Computed properties of CeNiAlSi3 (Cmcm)

This crystal was derived from CeNiAl4 (Cmcm) by replacing 75% of the Al by Si in an ordered pattern.

Our DFT code relaxed the cell in r2SCAN, with our DFT code's soft PAW datasets, plane waves to 500 eV, Gaussian smearing of 0.1 eV. A copy was also relaxed with the hybrid HSE06 (our DFT code), PBEsol (our DFT code) and the machine-learned potential PET-OMat-S.

Computing times, on virtual CPUs of a shared AMD EPYC server
Method | k-points | One run
r2SCAN (our DFT code) | 8×5×8 | 65 s on 2 CPUs
r2SCAN (GPAW) | 8×5×8 | not given
PBEsol (our DFT code) | 8×5×8 | 62 s on 1 CPU
OFR2 (VASP) | 8×5×8 | not given
r2SCAN (our DFT code, second run) | 8×5×8 | 2.2 min on 1 CPU
HSE06 (our DFT code) | 8×5×8 | 2.9 min on 16 CPUs
PET-OMat-S | n/a | under 1 s on 1 CPU
One run is the wall time to compute the 12-atom cell from scratch, at fixed geometry with those k-points, plus any analysis of its bands, orbitals and charges, which differs between methods.

The properties listed below are for a state with no moment on Ni. HSE06 tends to make a metal's bands too wide and its moments too large, so a GGA is often nearer to measurement. The density of states is a broadened average over interpolated bands, and can be 20% or more from the value at the Fermi level itself. A review of the runs doubts the density of states, as the average over energy may be far from the value at the Fermi level itself, and can even change the other way.

data_CeNiAlSi3
_symmetry_space_group_name_H-M 'Cmcm'
_symmetry_Int_Tables_number 63
_cell_length_a 3.835
_cell_length_b 16.862
_cell_length_c 6.106
_cell_angle_alpha 90
_cell_angle_beta 90
_cell_angle_gamma 90
loop_
_atom_site_label
_atom_site_fract_x
_atom_site_fract_y
_atom_site_fract_z
Si1 0 0 0
Al1 0 0.4298 0.25
Si2 0 0.1985 0.544
Ni1 0 0.2895 0.25
Ce1 0 0.6144 0.25

Method | Formation energy (eV/atom) | Volume per atom (Å³) | Bulk modulus (GPa) | Density of states within 0.4 eV of E_F (states/eV per atom)
r2SCAN | −0.460 | 16.45 | n/a | 0.70
HSE06 | −0.512 | 16.25 | n/a | 0.38
PBEsol | −0.546 | 15.86 | n/a | 0.86
PET-OMat-S | −0.494 | 16.30 | 98 | n/a

It has no band gap in r2SCAN. It has none in HSE06 either. In GPAW, r2SCAN gives a density of states within 0.4 eV of E_F of 0.78 states/eV per atom.

At 0 K, PET-OMat-S finds no imaginary vibration in a supercell of 48 atoms. Its r2SCAN energy of mixing from CeNiAl4 and CeNiSi4 in the Cmcm structure is −13 meV/atom.